Relaxed structures: InGa5Sb6

One point defect at a time was put into InGa5Sb6: In-on-Ga antisite (site 2 of 3); Sb interstitial. The perfect cell has 24 atoms. Its lattice was held, and the atoms relaxed.

A neutral In-on-Ga antisite (site 2 of 3) in InGa5Sb6 (R3), 24-atom cell, relaxed in r2SCAN:
24
Lattice="-3.7843 6.5547 0 -7.5687 0 0 0 4.3698 14.42" pbc="T T T"
Ga -3.784 6.555 0.043
Sb -1.322 2.101 0.921
Sb -4.943 4.36 0.921
Sb -8.873 6.649 0.921
Ga -1.272 2.188 3.573
Ga -5.043 4.36 3.573
Ga -8.823 6.562 3.573
Sb -3.784 2.185 4.439
Sb -3.784 6.555 4.393
Sb -7.569 4.37 4.476
Ga -7.569 4.37 7.159
In -3.784 6.555 7.189
In -7.569 8.74 7.247
Sb -5.178 4.386 8.197
Sb -8.778 6.432 8.197
Sb -4.966 8.846 8.197
Ga -5.086 4.39 10.844
Ga -8.828 6.509 10.844
Ga -5.008 8.764 10.844
Sb -7.569 8.74 11.578
Sb -3.784 6.555 11.73
Sb -7.569 4.37 11.806
Ga -3.784 6.555 14.402
In -7.569 8.74 14.375

A neutral In-on-Ga antisite (site 2 of 3) in InGa5Sb6 (R3), 24-atom cell, relaxed in PBEsol:
24
Lattice="-3.7703 6.5303 0 -7.5405 0 0 0 4.3535 14.3576" pbc="T T T"
Ga -3.77 6.53 0.049
Sb -1.317 2.096 0.918
Sb -4.927 4.341 0.918
Sb -8.837 6.623 0.918
Ga -1.269 2.181 3.561
Ga -5.025 4.341 3.561
Ga -8.788 6.539 3.561
Sb -3.77 2.177 4.426
Sb -3.77 6.53 4.369
Sb -7.541 4.354 4.45
Ga -7.541 4.354 7.114
In -3.77 6.53 7.153
In -7.541 8.707 7.223
Sb -5.161 4.372 8.162
Sb -8.746 6.405 8.162
Sb -4.944 8.814 8.162
Ga -5.069 4.376 10.802
Ga -8.796 6.483 10.802
Ga -4.987 8.732 10.802
Sb -7.541 8.707 11.52
Sb -3.77 6.53 11.676
Sb -7.541 4.354 11.761
Ga -3.77 6.53 14.336
In -7.541 8.707 14.306

A neutral Sb interstitial in InGa5Sb6 (R3), 24-atom cell, relaxed in r2SCAN:
25
Lattice="-3.7843 6.5547 0 -7.5687 0 0 0 4.3698 14.42" pbc="T T T"
Ga -3.61 2.244 0.122
Ga -3.894 6.514 0.175
Sb -5.069 4.33 1.036
Sb -1.179 2.219 1.107
Sb -8.887 6.792 1.055
Ga -4.988 4.354 3.672
Ga -8.777 6.574 3.733
Ga -1.243 2.266 3.776
Sb -3.764 6.584 4.418
Sb -3.758 2.212 4.624
Sb -7.501 4.411 4.572
Ga -7.581 4.416 7.223
In -3.802 6.609 7.219
Ga -3.788 2.242 7.302
Sb -8.733 6.589 8.138
Sb -5.135 4.343 8.163
Sb -5.089 8.896 8.194
Ga -5.083 4.554 10.811
Ga -8.803 6.628 10.775
Ga -4.877 8.873 10.859
Sb -7.528 8.886 11.466
Sb -3.716 6.641 11.792
Sb -7.552 4.507 11.861
In -6.458 7.014 13.545
Sb -9.203 8.95 13.81

A neutral Sb interstitial in InGa5Sb6 (R3), 24-atom cell, relaxed in PBEsol:
25
Lattice="-3.7703 6.5303 0 -7.5405 0 0 0 4.3535 14.3576" pbc="T T T"
Ga -3.603 2.276 0.171
Ga -3.897 6.502 0.215
Sb -5.136 4.331 1.013
Sb -8.856 6.765 1.037
Sb -1.155 2.262 1.115
Ga -4.964 4.337 3.644
Ga -8.734 6.549 3.709
Ga -1.234 2.278 3.786
Sb -3.745 6.564 4.371
Sb -3.745 2.204 4.601
Sb -7.455 4.407 4.563
Ga -7.559 4.396 7.202
In -3.8 6.577 7.165
Ga -3.784 2.228 7.279
Sb -5.12 4.327 8.137
Sb -8.718 6.557 8.104
Sb -5.074 8.851 8.159
Ga -8.75 6.588 10.738
Ga -5.059 4.554 10.781
Ga -4.832 8.809 10.815
Sb -7.481 8.854 11.371
Sb -7.52 4.461 11.833
Sb -3.67 6.61 11.779
In -6.427 6.946 13.424
Sb -9.181 8.902 13.702
